Na3Mn2AsO6 (C2/m)

Na3Mn2AsO6 was built from Na3Mn2SbO6 (C2/m) by replacing Sb by As.

How was it computed?
We optimised the atoms and lattice with plane-wave HSE06 in VASP, keeping the symmetry. For comparison we relaxed it with r2SCAN (VASP) and the machine-learned potential SevenNet-0.

Computing times, on virtual CPUs of a shared Intel Xeon server
Method | k-points | One run
HSE06 (VASP) | 3×3×3 | not given
r2SCAN (VASP) | 6×6×5 | not given
SevenNet-0 | n/a | under 1 s on 1 CPU
PBEsol+DMFT (w2dynamics) | 8×8×6 | 8.9 min on 8 CPUs
One run is the wall time to compute the 12-atom cell from scratch, at fixed geometry with those k-points, plus any analysis of its bands, orbitals and charges, which differs between methods. Semilocal runs correct the energies, forces and stresses of HSE06 (VASP) for a coarse k-mesh, and a single run's time leaves them out. DMFT's k-points and times are for primitive cells, which can have fewer atoms, and one run covers its bands and all the iterations of its loop.

The formation energy's elemental references include antiferromagnetic fcc Mn. The HSE06 k-mesh is coarse, which can put its gap about 0.05 eV off. Bulk Na3Mn2AsO6 was computed with one antiparallel order, which can lower its symmetry. At its relaxed geometry under PBEsol, the parallel order ends about 95 meV per magnetic atom higher, and no other order was tried.

Where are the atoms?
data_Na3Mn2AsO6
_symmetry_space_group_name_H-M 'C2/m'
_symmetry_Int_Tables_number 12
_cell_length_a 5.373
_cell_length_b 9.275
_cell_length_c 5.644
_cell_angle_alpha 90
_cell_angle_beta 109.09
_cell_angle_gamma 90
loop_
_atom_site_label
_atom_site_fract_x
_atom_site_fract_y
_atom_site_fract_z
O1 0.279 0 0.6938
O2 0.2893 0.1445 0.2993
Na1 0 0 0
Na2 0 0.3327 0
Mn1 0 0.1668 0.5
As1 0 0.5 0.5

What does the calculation predict?
Property | HSE06 | r2SCAN | SevenNet-0
Band gap (eV) | 2.61 | 1.03 | n/a
Formation energy (eV/atom) | −1.749 | −1.850 | n/a
Volume per atom (Å³) | 11.07 | 10.95 | 11.57
Bulk modulus (GPa) | n/a | n/a | 88
Harmonic-mean electron mass (m_e) | n/a | 0.434 | n/a

In HSE06 the valence edge is mainly Mn d and O p. PBEsol in the program VASP disagrees on the band gap, giving 0.06 eV. Dynamical mean-field theory (PBEsol+DMFT in w2dynamics; U = 6.8 eV and J = 0.76 eV on Mn d; a static U of 2 eV on As p and 8 eV on O p) describes the paramagnet at 600 K. Such results depend on U and J, and a gap is typically 0.6 eV off. The paramagnet is an insulator, whose gap is set by a wide band with few states. It has a gap of about 3.0 eV and unscreened d moments of up to 4.8 μB.

What is known of its stability?
At 0 K, SevenNet-0 finds no imaginary vibration in a supercell of 48 atoms.